Relaxed structures: VPt3

In VPt3, every V atom was replaced by Ti, Mo or Ta. Each began in the structure of VPt3, and the atoms and the lattice relaxed within its symmetry.

VPt3 (I4/mmm), spin-polarized, relaxed in AM05 (VASP):
{"group": "I4/mmm", "cell": {"a": 3.833, "c": 7.784}, "sites": [["Pt", "2b", 0, 0, 0.5], ["Pt", "4d", 0, 0.5, 0.25], ["V", "2a", 0, 0, 0]]}

VPt3 (I4/mmm), spin-polarized, relaxed in SCAN+rVV10 (VASP):
{"group": "I4/mmm", "cell": {"a": 3.803, "c": 7.829}, "sites": [["Pt", "2b", 0, 0, 0.5], ["Pt", "4d", 0, 0.5, 0.25], ["V", "2a", 0, 0, 0]]}

TiPt3 (I4/mmm), relaxed in AM05 (VASP):
{"group": "I4/mmm", "cell": {"a": 3.869, "c": 7.887}, "sites": [["Pt", "2b", 0, 0, 0.5], ["Pt", "4d", 0, 0.5, 0.25], ["Ti", "2a", 0, 0, 0]]}

TiPt3 (I4/mmm), relaxed in r2SCAN+rVV10 (our DFT code):
{"group": "I4/mmm", "cell": {"a": 3.886, "c": 7.926}, "sites": [["Pt", "2b", 0, 0, 0.5], ["Pt", "4d", 0, 0.5, 0.25], ["Ti", "2a", 0, 0, 0]]}

TiPt3 (I4/mmm), relaxed in SCAN+rVV10 (VASP):
{"group": "I4/mmm", "cell": {"a": 3.847, "c": 7.881}, "sites": [["Pt", "2b", 0, 0, 0.5], ["Pt", "4d", 0, 0.5, 0.25], ["Ti", "2a", 0, 0, 0]]}

MoPt3 (I4/mmm), relaxed in AM05 (VASP):
{"group": "I4/mmm", "cell": {"a": 3.855, "c": 7.976}, "sites": [["Mo", "2a", 0, 0, 0], ["Pt", "2b", 0, 0, 0.5], ["Pt", "4d", 0, 0.5, 0.25]]}

MoPt3 (I4/mmm), relaxed in r2SCAN+rVV10 (our DFT code):
{"group": "I4/mmm", "cell": {"a": 3.867, "c": 8.033}, "sites": [["Mo", "2a", 0, 0, 0], ["Pt", "2b", 0, 0, 0.5], ["Pt", "4d", 0, 0.5, 0.25]]}

MoPt3 (I4/mmm), relaxed in SCAN+rVV10 (VASP):
{"group": "I4/mmm", "cell": {"a": 3.832, "c": 7.987}, "sites": [["Mo", "2a", 0, 0, 0], ["Pt", "2b", 0, 0, 0.5], ["Pt", "4d", 0, 0.5, 0.25]]}

TaPt3 (I4/mmm), relaxed in AM05 (VASP):
{"group": "I4/mmm", "cell": {"a": 3.91, "c": 7.988}, "sites": [["Pt", "2b", 0, 0, 0.5], ["Pt", "4d", 0, 0.5, 0.25], ["Ta", "2a", 0, 0, 0]]}

TaPt3 (I4/mmm), relaxed in r2SCAN+rVV10 (our DFT code):
{"group": "I4/mmm", "cell": {"a": 3.924, "c": 8.017}, "sites": [["Pt", "2b", 0, 0, 0.5], ["Pt", "4d", 0, 0.5, 0.25], ["Ta", "2a", 0, 0, 0]]}

TaPt3 (I4/mmm), relaxed in SCAN+rVV10 (VASP):
{"group": "I4/mmm", "cell": {"a": 3.888, "c": 7.967}, "sites": [["Pt", "2b", 0, 0, 0.5], ["Pt", "4d", 0, 0.5, 0.25], ["Ta", "2a", 0, 0, 0]]}

TaPt3 (I4/mmm), relaxed in HSE06 (our DFT code):
{"group": "I4/mmm", "cell": {"a": 3.928, "c": 8.022}, "sites": [["Pt", "2b", 0, 0, 0.5], ["Pt", "4d", 0, 0.5, 0.25], ["Ta", "2a", 0, 0, 0]]}

TaPt3 (I4/mmm), held on the lattice of VPt3, relaxed in r2SCAN (our DFT code):
{"group": "I4/mmm", "cell": {"a": 3.861, "c": 7.904}, "sites": [["Pt", "2b", 0, 0, 0.5], ["Pt", "4d", 0, 0.5, 0.25], ["Ta", "2a", 0, 0, 0]]}

TaPt3 (I4/mmm), held on the lattice of VPt3, relaxed in PBEsol (our DFT code):
{"group": "I4/mmm", "cell": {"a": 3.841, "c": 7.812}, "sites": [["Pt", "2b", 0, 0, 0.5], ["Pt", "4d", 0, 0.5, 0.25], ["Ta", "2a", 0, 0, 0]]}

TaPt3 (I4/mmm), held on the lattice of VPt3, relaxed in AM05 (VASP):
{"group": "I4/mmm", "cell": {"a": 3.833, "c": 7.784}, "sites": [["Pt", "2b", 0, 0, 0.5], ["Pt", "4d", 0, 0.5, 0.25], ["Ta", "2a", 0, 0, 0]]}

TaPt3 (I4/mmm), held on the lattice of VPt3, relaxed in r2SCAN+rVV10 (our DFT code):
{"group": "I4/mmm", "cell": {"a": 3.846, "c": 7.876}, "sites": [["Pt", "2b", 0, 0, 0.5], ["Pt", "4d", 0, 0.5, 0.25], ["Ta", "2a", 0, 0, 0]]}

TaPt3 (I4/mmm), held on the lattice of VPt3, relaxed in SCAN+rVV10 (VASP):
{"group": "I4/mmm", "cell": {"a": 3.803, "c": 7.83}, "sites": [["Pt", "2b", 0, 0, 0.5], ["Pt", "4d", 0, 0.5, 0.25], ["Ta", "2a", 0, 0, 0]]}

TaPt3 (I4/mmm), held on the lattice of VPt3, relaxed in HSE06 (our DFT code):
{"group": "I4/mmm", "cell": {"a": 3.88, "c": 7.896}, "sites": [["Pt", "2b", 0, 0, 0.5], ["Pt", "4d", 0, 0.5, 0.25], ["Ta", "2a", 0, 0, 0]]}
